Relaxed structures: AlN

A uniaxial stress strained AlN along [1-100]. Positive strain is tensile. The atoms and the rest of the lattice relaxed, so that the only stress is the imposed one.

AlN (P63mc), -3% uniaxial strain along [1-100], relaxed in PBEsol (VASP):
{"group": "Cmc2_1", "cell": {"a": 3.146, "b": 5.231, "c": 5.01}, "sites": [["Al", "4a", 0, 0.332, 0.9996], ["N", "4a", 0, 0.329, 0.6204]]}

AlN (P63mc), -1.5% uniaxial strain along [1-100], relaxed in PBEsol (VASP):
{"group": "Cmc2_1", "cell": {"a": 3.129, "b": 5.312, "c": 4.998}, "sites": [["Al", "4a", 0, 0.3327, 0.0002], ["N", "4a", 0, 0.3313, 0.6198]]}

AlN (P63mc), +1.5% uniaxial strain along [1-100], relaxed in PBEsol (VASP):
{"group": "Cmc2_1", "cell": {"a": 3.1, "b": 5.474, "c": 4.967}, "sites": [["Al", "4a", 0, 0.3339, 0.5018], ["N", "4a", 0, 0.3351, 0.1182]]}

AlN (P63mc), +3% uniaxial strain along [1-100], relaxed in PBEsol (VASP):
{"group": "Cmc2_1", "cell": {"a": 3.089, "b": 5.555, "c": 4.948}, "sites": [["Al", "4a", 0, 0.3344, 0.5027], ["N", "4a", 0, 0.3367, 0.1173]]}

AlN (P63mc), +3% uniaxial strain along [1-100], other dimensions held, relaxed in PBEsol (VASP):
{"group": "Cmc2_1", "cell": {"a": 3.114, "b": 5.555, "c": 4.984}, "sites": [["Al", "4a", 0, 0.3341, 0.5022], ["N", "4a", 0, 0.3359, 0.1178]]}
